Relaxed structures: Ti4VGa3

In Ti4VGa3, every Ga atom was replaced by Al, In or Sn. Each began in the structure of Ti4VGa3, and the atoms and the lattice relaxed within its symmetry.

Ti4VGa3 (I4/mmm), relaxed in PBEsol:
{"group": "I4/mmm", "cell": {"a": 4.34, "c": 12.732}, "sites": [["Ga", "2b", 0, 0, 0.5], ["Ga", "4e", 0, 0, 0.2428], ["Ti", "8g", 0, 0.5, 0.1217], ["V", "2a", 0, 0, 0]]}

Ti4VGa3 (I4/mmm), relaxed in HSE06:
{"group": "I4/mmm", "cell": {"a": 4.378, "c": 12.742}, "sites": [["Ga", "2b", 0, 0, 0.5], ["Ga", "4e", 0, 0, 0.2421], ["Ti", "8g", 0, 0.5, 0.1217], ["V", "2a", 0, 0, 0]]}

Ti4VAl3 (I4/mmm), relaxed in PBEsol:
{"group": "I4/mmm", "cell": {"a": 4.342, "c": 13.116}, "sites": [["Al", "2b", 0, 0, 0.5], ["Al", "4e", 0, 0, 0.2453], ["Ti", "8g", 0, 0.5, 0.1199], ["V", "2a", 0, 0, 0]]}

Ti4VAl3 (I4/mmm), relaxed in HSE06:
{"group": "I4/mmm", "cell": {"a": 4.405, "c": 12.866}, "sites": [["Al", "2b", 0, 0, 0.5], ["Al", "4e", 0, 0, 0.2441], ["Ti", "8g", 0, 0.5, 0.1204], ["V", "2a", 0, 0, 0]]}

Ti4VIn3 (I4/mmm), relaxed in PBEsol:
{"group": "I4/mmm", "cell": {"a": 4.526, "c": 13.613}, "sites": [["In", "2b", 0, 0, 0.5], ["In", "4e", 0, 0, 0.2437], ["Ti", "8g", 0, 0.5, 0.1166], ["V", "2a", 0, 0, 0]]}

Ti4VIn3 (I4/mmm), relaxed in HSE06:
{"group": "I4/mmm", "cell": {"a": 4.573, "c": 13.571}, "sites": [["In", "2b", 0, 0, 0.5], ["In", "4e", 0, 0, 0.2428], ["Ti", "8g", 0, 0.5, 0.1166], ["V", "2a", 0, 0, 0]]}

Ti4VSn3 (I4/mmm), spin-polarized, relaxed in PBEsol:
{"group": "I4/mmm", "cell": {"a": 4.185, "c": 16.085}, "sites": [["Sn", "2b", 0, 0, 0.5], ["Sn", "4e", 0, 0, 0.2476], ["Ti", "8g", 0, 0.5, 0.1172], ["V", "2a", 0, 0, 0]]}

Ti4VAl3 (I4/mmm), held on the lattice of Ti4VGa3, relaxed in r2SCAN:
{"group": "I4/mmm", "cell": {"a": 4.378, "c": 12.795}, "sites": [["Al", "2b", 0, 0, 0.5], ["Al", "4e", 0, 0, 0.2448], ["Ti", "8g", 0, 0.5, 0.1208], ["V", "2a", 0, 0, 0]]}

Ti4VAl3 (I4/mmm), held on the lattice of Ti4VGa3, relaxed in PBEsol:
{"group": "I4/mmm", "cell": {"a": 4.335, "c": 12.764}, "sites": [["Al", "2b", 0, 0, 0.5], ["Al", "4e", 0, 0, 0.2451], ["Ti", "8g", 0, 0.5, 0.1204], ["V", "2a", 0, 0, 0]]}

Ti4VAl3 (I4/mmm), held on the lattice of Ti4VGa3, relaxed in HSE06:
{"group": "I4/mmm", "cell": {"a": 4.374, "c": 12.768}, "sites": [["Al", "2b", 0, 0, 0.5], ["Al", "4e", 0, 0, 0.2443], ["Ti", "8g", 0, 0.5, 0.1206], ["V", "2a", 0, 0, 0]]}
